Relaxed structures: InS

The crystal structure of InS was changed from P63/mmc to rocksalt, NiAs type or wurtzite. The composition was held, and the atoms and the lattice relaxed within each structure's symmetry.

InS (Fm-3m), unstable to distortion according to a learned potential, relaxed in PBE+D3(BJ) (Quantum ESPRESSO):
{"group": "Fm-3m", "cell": {"a": 5.614}, "sites": [["In", "4a", 0, 0, 0], ["S", "4b", 0, 0, 0.5]]}
